Nb3VAu4Al4 (C2/m)

This crystal was modelled from NbAuAl (P63/mmc) by replacing 25% of the Nb by V in an ordered pattern.

The DFT code relaxed the cell in r2SCAN, with the DFT code's soft PAW datasets, plane waves to 500 eV, Gaussian smearing of 0.1 eV. A copy was also relaxed with PBEsol and the machine-learned potential MACE-MPA-0.

Computing times, on virtual CPUs of a shared AMD EPYC server
Method | k-points | One run
r2SCAN | 7×7×7 | 2.9 min on 4 CPUs
PBEsol | 7×7×7 | 2.6 min on 2 CPUs
MACE-MPA-0 | n/a | under 1 s on 1 CPU
PBEsol+DMFT (w2dynamics) | 8×8×8 | not given
One run is the wall time to compute the 12-atom cell from scratch, at fixed geometry with those k-points, plus any analysis of its bands, orbitals and charges, which differs between methods. DMFT's k-points and times are for primitive cells, which can have fewer atoms, and one run covers its bands and all the iterations of its loop.

r2SCAN tends to overstate a metal's moments. The density of states is a broadened average over interpolated bands, and can be 20% or more from the value at the Fermi level itself. Bulk Nb3VAu4Al4 was computed with parallel spins. At its relaxed geometry under PBEsol, the lower of two antiparallel starts ends within 15 meV per magnetic atom, so the true order is left open. That test may not hold for r2SCAN, which finds much larger moments.

data_Nb3VAu4Al4
_symmetry_space_group_name_H-M 'C2/m'
_symmetry_Int_Tables_number 12
_cell_length_a 13.904
_cell_length_b 4.436
_cell_length_c 7.714
_cell_angle_alpha 90
_cell_angle_beta 123.69
_cell_angle_gamma 90
loop_
_atom_site_label
_atom_site_fract_x
_atom_site_fract_y
_atom_site_fract_z
Al1 0.3822 0 0.0476
Al2 0.122 0 0.4536
V1 0 0 0
Nb1 0 0.5 0.5
Nb2 0.251 0 0.2486
Au1 0.1257 0 0.7954
Au2 0.6265 0 0.2897

Property | r2SCAN | PBEsol | MACE-MPA-0
Formation energy (eV/atom) | −0.335 | −0.299 | −0.293
Spin moment per atom (μB) | 0.18 | 0.14 | n/a
Volume per atom (Å³) | 16.49 | 16.13 | 16.45
Bulk modulus (GPa) | n/a | n/a | 145
Density of states within 0.4 eV of E_F (states/eV per atom) | 0.63 | 0.78 | n/a

It has no band gap in r2SCAN. Dynamical mean-field theory (PBEsol+DMFT in w2dynamics; U = 3 eV and J = 0.48 eV on Nb d; U = 4.9 eV and J = 0.64 eV on V d) describes the paramagnet at 600 K. Such results depend on U and J. The paramagnet is a bad metal, in which d electrons of V scatter too strongly to form quasiparticles, so it has no mass enhancement. It has unscreened d moments of up to 2.5 μB.

At 0 K, r2SCAN finds no imaginary vibration at the zone centre.